Relaxed structures: Zr8SiC3

Hydrostatic pressure was applied to Zr8SiC3. The atoms and the lattice relaxed at each pressure.

Zr8SiC3 (R-3m), at 4 GPa, relaxed in r2SCAN (VASP):
{"group": "R-3m", "cell": {"a": 6.672, "c": 17.098}, "sites": [["C", "9d", 0, 0.5, 0.5], ["Si", "3a", 0, 0, 0], ["Zr", "6c", 0, 0, 0.2431], ["Zr", "18h", 0.0005, 0.5002, 0.7615]]}

Zr8SiC3 (R-3m), at 4 GPa, relaxed in PBEsol (GPAW):
{"group": "R-3m", "cell": {"a": 6.589, "c": 16.913}, "sites": [["C", "9d", 0, 0.5, 0.5], ["Si", "3a", 0, 0, 0], ["Zr", "6c", 0, 0, 0.2437], ["Zr", "18h", 0.0018, 0.5009, 0.2386]]}

Zr8SiC3 (R-3m), at 8 GPa, relaxed in r2SCAN (VASP):
{"group": "R-3m", "cell": {"a": 6.61, "c": 16.871}, "sites": [["C", "9d", 0, 0.5, 0.5], ["Si", "3a", 0, 0, 0], ["Zr", "6c", 0, 0, 0.2444], ["Zr", "18h", 0.0023, 0.5012, 0.2392]]}

Zr8SiC3 (R-3m), at 8 GPa, relaxed in PBEsol (GPAW):
{"group": "R-3m", "cell": {"a": 6.53, "c": 16.689}, "sites": [["C", "9d", 0, 0.5, 0.5], ["Si", "3a", 0, 0, 0], ["Zr", "6c", 0, 0, 0.2449], ["Zr", "18h", 0.0047, 0.5024, 0.2393]]}

Zr8SiC3 (R-3m), at 12 GPa, relaxed in r2SCAN (VASP):
{"group": "R-3m", "cell": {"a": 6.554, "c": 16.668}, "sites": [["C", "9d", 0, 0.5, 0.5], ["Si", "3a", 0, 0, 0], ["Zr", "6c", 0, 0, 0.2455], ["Zr", "18h", 0.0051, 0.5025, 0.2399]]}

Zr8SiC3 (R-3m), at 12 GPa, relaxed in PBEsol (GPAW):
{"group": "R-3m", "cell": {"a": 6.476, "c": 16.494}, "sites": [["C", "9d", 0, 0.5, 0.5], ["Si", "3a", 0, 0, 0], ["Zr", "6c", 0, 0, 0.2459], ["Zr", "18h", 0.0074, 0.5037, 0.2399]]}
